Relaxed structures: Hf2TiSiC4

In Hf2TiSiC4, one Ti atom in 4 was replaced by V, Nb or In. All runs used one cell of 32 atoms, in which the atoms and the lattice relaxed.

V substituting for Ti in Hf2TiSiC4 (P3m1), 1 in 4, spin-polarized, relaxed in r2SCAN:
{"group": "P3m1", "cell": {"a": 6.788, "c": 10.968}, "sites": [["C", "1a", 0, 0, 0.4996], ["C", "1a", 0, 0, 0.998], ["C", "1b", "1/3", "2/3", 0.2251], ["C", "1c", "2/3", "1/3", 0.7773], ["C", "3d", 0.0159, 0.508, 0.0003], ["C", "3d", 0.1667, 0.3333, 0.7728], ["C", "3d", 0.3332, 0.1666, 0.2303], ["C", "3d", 0.5006, 0.0011, 0.4984], ["Hf", "1a", 0, 0, 0.3014], ["Hf", "1c", "2/3", "1/3", 0.5719], ["Hf", "3d", 0.1667, 0.3335, 0.5695], ["Hf", "3d", 0.5002, 0.0003, 0.2998], ["Si", "1a", 0, 0, 0.8234], ["Si", "3d", 0.0037, 0.5019, 0.8246], ["Ti", "3d", 0.3312, 0.1656, 0.0511], ["V", "1b", "1/3", "2/3", 0.0553]]}

V substituting for Ti in Hf2TiSiC4 (P3m1), 1 in 4, spin-polarized, relaxed in PBEsol:
{"group": "P3m1", "cell": {"a": 6.752, "c": 10.906}, "sites": [["C", "1a", 0, 0, 0.4992], ["C", "1a", 0, 0, 0.999], ["C", "1b", "1/3", "2/3", 0.2254], ["C", "1c", "2/3", "1/3", 0.7773], ["C", "3d", 0.0162, 0.5081, 0.0012], ["C", "3d", 0.1666, 0.3332, 0.7732], ["C", "3d", 0.3333, 0.1667, 0.2295], ["C", "3d", 0.5005, 0.0011, 0.4985], ["Hf", "1a", 0, 0, 0.3011], ["Hf", "1c", "2/3", "1/3", 0.5719], ["Hf", "3d", 0.1667, 0.3335, 0.5696], ["Hf", "3d", 0.5002, 0.0005, 0.3], ["Si", "1a", 0, 0, 0.8228], ["Si", "3d", 0.0032, 0.5016, 0.8239], ["Ti", "3d", 0.3315, 0.1658, 0.0507], ["V", "1b", "1/3", "2/3", 0.0556]]}

Nb substituting for Ti in Hf2TiSiC4 (P3m1), 1 in 4, spin-polarized, relaxed in r2SCAN:
{"group": "P3m1", "cell": {"a": 6.796, "c": 11.096}, "sites": [["C", "1a", 0, 0, 0.4991], ["C", "1a", 0, 0, 0.997], ["C", "1b", "1/3", "2/3", 0.2335], ["C", "1c", "2/3", "1/3", 0.7719], ["C", "3d", 0.0004, 0.5002, 0.9945], ["C", "3d", 0.1664, 0.3329, 0.7717], ["C", "3d", 0.334, 0.167, 0.2315], ["C", "3d", 0.5001, 0.0002, 0.5004], ["Hf", "1a", 0, 0, 0.3023], ["Hf", "1c", "2/3", "1/3", 0.5708], ["Hf", "3d", 0.1664, 0.3328, 0.5704], ["Hf", "3d", 0.5014, 0.0028, 0.3046], ["Nb", "1b", "1/3", "2/3", 0.0535], ["Si", "1a", 0, 0, 0.8236], ["Si", "3d", 0.5001, 0.0002, 0.8209], ["Ti", "3d", 0.3322, 0.1661, 0.0527]]}

Nb substituting for Ti in Hf2TiSiC4 (P3m1), 1 in 4, spin-polarized, relaxed in PBEsol:
{"group": "P3m1", "cell": {"a": 6.756, "c": 11.049}, "sites": [["C", "1a", 0, 0, 0.4987], ["C", "1a", 0, 0, 0.9977], ["C", "1b", "1/3", "2/3", 0.234], ["C", "1c", "2/3", "1/3", 0.7719], ["C", "3d", 0.0004, 0.5002, 0.9947], ["C", "3d", 0.1664, 0.3327, 0.7718], ["C", "3d", 0.3342, 0.1671, 0.2309], ["C", "3d", 0.5001, 0.0001, 0.5006], ["Hf", "1a", 0, 0, 0.3023], ["Hf", "1c", "2/3", "1/3", 0.5711], ["Hf", "3d", 0.1663, 0.3327, 0.5706], ["Hf", "3d", 0.5015, 0.003, 0.3051], ["Nb", "1b", "1/3", "2/3", 0.054], ["Si", "1a", 0, 0, 0.8229], ["Si", "3d", 0.5001, 0.0002, 0.82], ["Ti", "3d", 0.3323, 0.1662, 0.0526]]}

Nb substituting for Ti in Hf2TiSiC4 (P3m1), 1 in 4, spin-polarized, relaxed in HSE06:
{"group": "P3m1", "cell": {"a": 6.804, "c": 11.046}, "sites": [["C", "1a", 0, 0, 0.4991], ["C", "1a", 0, 0, 0.9987], ["C", "1b", "1/3", "2/3", 0.2327], ["C", "1c", "2/3", "1/3", 0.7726], ["C", "3d", 0.0004, 0.5002, 0.4998], ["C", "3d", 0.0007, 0.5003, 0.9964], ["C", "3d", 0.1665, 0.333, 0.7727], ["C", "3d", 0.3335, 0.1667, 0.2302], ["Hf", "1a", 0, 0, 0.3013], ["Hf", "1c", "2/3", "1/3", 0.5697], ["Hf", "3d", 0.1667, 0.3335, 0.5704], ["Hf", "3d", 0.5019, 0.0038, 0.303], ["Nb", "1b", "1/3", "2/3", 0.0534], ["Si", "1a", 0, 0, 0.8243], ["Si", "3d", 0, 0.5, 0.8218], ["Ti", "3d", 0.3318, 0.1659, 0.0524]]}

In substituting for Ti in Hf2TiSiC4 (P3m1), 1 in 4, spin-polarized, relaxed in r2SCAN:
{"group": "P3m1", "cell": {"a": 6.81, "c": 11.192}, "sites": [["C", "1a", 0, 0, 0.4984], ["C", "1a", 0, 0, 0.9931], ["C", "1b", "1/3", "2/3", 0.2534], ["C", "1c", "2/3", "1/3", 0.7678], ["C", "3d", 0.1665, 0.3331, 0.77], ["C", "3d", 0.3334, 0.1667, 0.232], ["C", "3d", 0.5002, 0.0003, 0.5027], ["C", "3d", 0.5108, 0.0216, 0.987], ["Hf", "1a", 0, 0, 0.3006], ["Hf", "1c", "2/3", "1/3", 0.5717], ["Hf", "3d", 0.1661, 0.3321, 0.5714], ["Hf", "3d", 0.502, 0.0039, 0.3076], ["In", "1b", "1/3", "2/3", 0.0568], ["Si", "1a", 0, 0, 0.8229], ["Si", "3d", 0.5007, 0.0015, 0.8194], ["Ti", "3d", 0.3329, 0.1665, 0.0523]]}

In substituting for Ti in Hf2TiSiC4 (P3m1), 1 in 4, spin-polarized, relaxed in PBEsol:
{"group": "P3m1", "cell": {"a": 6.774, "c": 11.129}, "sites": [["C", "1a", 0, 0, 0.4983], ["C", "1a", 0, 0, 0.9935], ["C", "1b", "1/3", "2/3", 0.2534], ["C", "1c", "2/3", "1/3", 0.768], ["C", "3d", 0.1666, 0.3332, 0.7702], ["C", "3d", 0.3335, 0.1667, 0.2317], ["C", "3d", 0.5001, 0.0002, 0.5028], ["C", "3d", 0.5108, 0.0215, 0.9875], ["Hf", "1a", 0, 0, 0.3006], ["Hf", "1c", "2/3", "1/3", 0.572], ["Hf", "3d", 0.166, 0.332, 0.5716], ["Hf", "3d", 0.5022, 0.0045, 0.3079], ["In", "1b", "1/3", "2/3", 0.0562], ["Si", "1a", 0, 0, 0.8223], ["Si", "3d", 0.5009, 0.0017, 0.8188], ["Ti", "3d", 0.3337, 0.1668, 0.0521]]}

In substituting for Ti in Hf2TiSiC4 (P3m1), 1 in 4, spin-polarized, relaxed in HSE06:
{"group": "P3m1", "cell": {"a": 6.807, "c": 11.186}, "sites": [["C", "1a", 0, 0, 0.4976], ["C", "1a", 0, 0, 0.9944], ["C", "1b", "1/3", "2/3", 0.2532], ["C", "1c", "2/3", "1/3", 0.768], ["C", "3d", 0.1665, 0.3329, 0.7704], ["C", "3d", 0.3337, 0.1669, 0.231], ["C", "3d", 0.5001, 0.0003, 0.5026], ["C", "3d", 0.5116, 0.0231, 0.9873], ["Hf", "1a", 0, 0, 0.2995], ["Hf", "1c", "2/3", "1/3", 0.5718], ["Hf", "3d", 0.166, 0.332, 0.5715], ["Hf", "3d", 0.502, 0.0039, 0.3072], ["In", "1b", "1/3", "2/3", 0.0582], ["Si", "1a", 0, 0, 0.8233], ["Si", "3d", 0.5009, 0.0018, 0.8195], ["Ti", "3d", 0.3318, 0.1659, 0.0526]]}
